Relaxed structures: HfTi4MoN6

Films of HfTi4MoN6 were cut with (100) or (110) faces. Each has the bulk's composition, and bare surfaces. Indices refer to the conventional cell of the ordered crystal (C2/m). The in-plane lattice was held at the bulk's, and all atoms relaxed.

HfTi4MoN6 (C2/m), relaxed in PBEsol:
{"group": "C2/m", "cell": {"a": 10.019, "b": 3.013, "c": 8.582, "beta": 115.14}, "sites": [["Hf", "2a", 0, 0, 0], ["Mo", "2c", 0, 0, 0.5], ["N", "4i", 0.0002, 0, 0.2511], ["N", "4i", 0.1743, 0.5, 0.5864], ["N", "4i", 0.1744, 0.5, 0.089], ["Ti", "4i", 0.1604, 0.5, 0.339], ["Ti", "4i", 0.1644, 0.5, 0.8225]]}

HfTi4MoN6 (C2/m), relaxed in r2SCAN+rVV10:
{"group": "C2/m", "cell": {"a": 10.069, "b": 3.025, "c": 8.63, "beta": 115.04}, "sites": [["Hf", "2a", 0, 0, 0], ["Mo", "2c", 0, 0, 0.5], ["N", "4i", 0.0012, 0, 0.7507], ["N", "4i", 0.1731, 0.5, 0.0889], ["N", "4i", 0.1769, 0.5, 0.5879], ["Ti", "4i", 0.1575, 0.5, 0.3399], ["Ti", "4i", 0.1649, 0.5, 0.8209]]}

The (100) surface of HfTi4MoN6 (C2/m), 9.1 Å film, relaxed in r2SCAN:
24
Lattice="8.6505 0 0 0 3.031 0 0 0 20.6987" pbc="T T F"
N 2.445 0 6.522
N 6.431 0 6.512
Ti 8.342 0 6.663
Ti 4.438 0 6.805
Hf 2.139 1.516 7.879
N 8.641 1.516 7.977
N 4.334 1.516 8.127
Mo 6.497 1.516 8.096
Ti 8.539 0 9.492
N 2.131 0 9.601
Ti 4.376 0 9.612
N 6.464 0 9.739
N 8.623 1.516 10.96
Ti 2.061 1.516 11.087
N 4.305 1.516 11.097
Ti 6.548 1.516 11.206
N 2.102 0 12.572
Mo 8.59 0 12.603
N 6.446 0 12.722
Hf 4.298 0 12.819
Ti 1.998 1.516 13.894
Ti 6.745 1.516 14.036
N 0.005 1.516 14.187
N 3.992 1.516 14.176

The (100) surface of HfTi4MoN6 (C2/m), 9.1 Å film, relaxed in PBEsol:
24
Lattice="8.5816 0 0 0 3.0135 0 0 0 20.6987" pbc="T T F"
N 2.363 0 6.528
N 6.392 0 6.534
Ti 8.326 0 6.715
Ti 4.384 0 6.8
Hf 2.124 1.507 7.92
N 8.558 1.507 8.015
N 4.301 1.507 8.117
Mo 6.436 1.507 8.097
Ti 8.495 0 9.521
N 2.112 0 9.624
Ti 4.324 0 9.601
N 6.414 0 9.72
N 8.553 1.507 10.979
Ti 2.061 1.507 11.098
N 4.273 1.507 11.074
Ti 6.471 1.507 11.178
N 2.084 0 12.582
Mo 8.531 0 12.602
N 6.409 0 12.683
Hf 4.261 0 12.778
Ti 2.001 1.507 13.899
Ti 6.641 1.507 13.984
N 4.022 1.507 14.17
N 8.575 1.507 14.164

The (100) surface of HfTi4MoN6 (C2/m), 9.1 Å film, relaxed in r2SCAN+rVV10:
24
Lattice="8.6298 0 0 0 3.0254 0 0 0 20.6987" pbc="T T F"
N 2.426 0 6.524
N 6.419 0 6.512
Ti 8.332 0 6.667
Ti 4.425 0 6.802
Hf 2.133 1.513 7.888
N 8.62 1.513 7.984
N 4.323 1.513 8.126
Mo 6.48 1.513 8.097
Ti 8.521 0 9.495
N 2.127 0 9.605
Ti 4.363 0 9.61
N 6.448 0 9.737
N 8.603 1.513 10.961
Ti 2.058 1.513 11.089
N 4.294 1.513 11.094
Ti 6.53 1.513 11.204
N 2.098 0 12.573
Mo 8.571 0 12.602
N 6.43 0 12.715
Hf 4.288 0 12.811
Ti 1.995 1.513 13.897
Ti 6.718 1.513 14.032
N 0.002 1.513 14.186
N 3.995 1.513 14.174

The (110) surface of HfTi4MoN6 (C2/m), 8.6 Å film, relaxed in r2SCAN:
36
Lattice="5.2671 -0.003 0 -1.756 7.9089 0 0 0 20.6621" pbc="T T F"
N 2.613 3.571 6.51
N -0.806 7.754 6.492
Ti 3.348 5.385 6.633
Ti 1.668 1.761 6.733
N 1.798 6.355 7.348
Hf 4.475 0.363 7.452
N 0.04 2.406 7.526
Mo 0.954 4.415 7.615
Ti 0.05 7.003 8.224
N 2.614 1.26 8.393
Ti 3.633 3.201 8.379
N -0.943 5.183 8.366
Ti 2.496 5.849 9.334
N -1.725 7.879 9.302
Ti 0.914 2.099 9.457
N 1.852 3.896 9.461
Hf 3.519 0.778 10.331
Mo 0.007 4.734 10.331
N 0.86 6.73 10.269
N 4.421 2.735 10.394
N 3.429 5.569 11.201
Ti -0.9 7.369 11.206
Ti 2.786 3.616 11.328
N 1.739 1.589 11.36
N 4.424 0.296 12.27
N 0.958 4.285 12.296
Ti 1.648 6.263 12.283
Ti -0.035 2.464 12.438
Mo -0.94 5.053 13.047
N -0.026 7.062 13.136
Hf 2.563 1.193 13.21
N 3.484 3.11 13.314
Ti -1.654 7.707 13.929
Ti 1.933 4.08 14.029
N 0.82 1.714 14.17
N 2.669 5.893 14.152

The (110) surface of HfTi4MoN6 (C2/m), 8.6 Å film, relaxed in PBEsol:
36
Lattice="5.2311 0 0 -1.7395 7.8392 0 0 0 20.6621" pbc="T T F"
N 2.61 3.529 6.51
N -0.814 7.575 6.506
Ti 1.669 1.708 6.726
Ti 3.354 5.38 6.68
N 1.785 6.256 7.395
Hf 4.439 0.353 7.471
N 0.039 2.37 7.484
Mo 0.979 4.305 7.633
Ti 0.06 6.946 8.26
N 2.576 1.229 8.4
Ti 3.602 3.158 8.369
N -0.911 5.11 8.387
N -1.692 7.8 9.318
Ti 0.884 2.046 9.441
N 1.831 3.878 9.448
Ti 2.515 5.828 9.384
Hf 3.495 0.773 10.331
Mo 0.01 4.693 10.331
N 0.861 6.655 10.293
N 4.389 2.73 10.369
N 3.42 5.507 11.214
Ti -0.864 7.34 11.221
N 1.712 1.586 11.344
Ti 2.736 3.558 11.278
N 4.414 0.317 12.262
N 0.931 4.276 12.275
Ti 1.649 6.227 12.293
Ti -0.04 2.44 12.402
Mo -0.959 5.081 13.029
Hf 2.551 1.194 13.191
N -0.019 7.016 13.178
N 3.466 3.13 13.267
Ti -1.649 7.678 13.936
Ti 1.896 4.006 13.982
N 0.834 1.811 14.156
N 2.641 5.856 14.152

The (110) surface of HfTi4MoN6 (C2/m), 8.6 Å film, relaxed in r2SCAN+rVV10:
36
Lattice="5.257 -0.0034 0 -1.7532 7.8899 0 0 0 20.6621" pbc="T T F"
N 2.612 3.562 6.514
N -0.808 7.715 6.495
Ti 3.35 5.38 6.636
Ti 1.667 1.752 6.729
N 1.795 6.334 7.357
Hf 4.463 0.361 7.453
N 0.04 2.397 7.522
Mo 0.95 4.398 7.617
Ti 0.048 6.988 8.233
N 2.605 1.253 8.395
Ti 3.625 3.192 8.38
N -0.943 5.169 8.373
Ti 2.494 5.836 9.34
N -1.72 7.86 9.304
Ti 0.91 2.088 9.452
N 1.85 3.886 9.461
Hf 3.512 0.776 10.331
Mo 0.007 4.723 10.331
N 0.859 6.714 10.272
N 4.412 2.728 10.39
N 3.421 5.555 11.201
Ti -0.896 7.357 11.21
Ti 2.777 3.606 11.322
N 1.734 1.585 11.358
N 4.419 0.299 12.267
N 0.957 4.276 12.289
Ti 1.646 6.249 12.282
Ti -0.035 2.457 12.429
Mo -0.936 5.047 13.046
N -0.026 7.048 13.14
Hf 2.561 1.19 13.209
N 3.476 3.107 13.305
Ti -1.654 7.693 13.933
Ti 1.921 4.061 14.026
N 2.659 5.88 14.148
N 0.822 1.73 14.167
